Relaxed structures: NaFeO2

Biaxial strain was applied to NaFeO2 in the (100) plane. Positive strain is tensile. The atoms and the rest of the lattice relaxed, so that the only stress is the imposed one.

NaFeO2 (C2/m), -1% biaxial strain in the (100) plane, spin-polarized, relaxed in PBE (VASP):
{"group": "C2/m", "cell": {"a": 5.401, "b": 2.983, "c": 5.607, "beta": 108.39}, "sites": [["Fe", "2d", 0, 0.5, 0.5], ["Na", "2a", 0, 0, 0], ["O", "4i", 0.228, 0, 0.7005]]}

NaFeO2 (C2/m), -0.5% biaxial strain in the (100) plane, spin-polarized, relaxed in PBE (VASP):
{"group": "C2/m", "cell": {"a": 5.387, "b": 2.998, "c": 5.635, "beta": 108.54}, "sites": [["Fe", "2d", 0, 0.5, 0.5], ["Na", "2a", 0, 0, 0], ["O", "4i", 0.2288, 0, 0.7]]}

NaFeO2 (C2/m), +0.5% biaxial strain in the (100) plane, spin-polarized, relaxed in PBE (VASP):
{"group": "C2/m", "cell": {"a": 5.361, "b": 3.028, "c": 5.692, "beta": 108.88}, "sites": [["Fe", "2d", 0, 0.5, 0.5], ["Na", "2a", 0, 0, 0], ["O", "4i", 0.2304, 0, 0.699]]}

NaFeO2 (C2/m), +1% biaxial strain in the (100) plane, spin-polarized, relaxed in PBE (VASP):
{"group": "C2/m", "cell": {"a": 5.348, "b": 3.043, "c": 5.721, "beta": 109.06}, "sites": [["Fe", "2d", 0, 0.5, 0.5], ["Na", "2a", 0, 0, 0], ["O", "4i", 0.2313, 0, 0.6985]]}

NaFeO2 (C2/m), +1% biaxial strain in the (100) plane, other dimensions held, spin-polarized, relaxed in PBE (VASP):
{"group": "C2/m", "cell": {"a": 5.379, "b": 3.043, "c": 5.721, "beta": 108.88}, "sites": [["Fe", "2d", 0, 0.5, 0.5], ["Na", "2a", 0, 0, 0], ["O", "4i", 0.2302, 0, 0.6979]]}
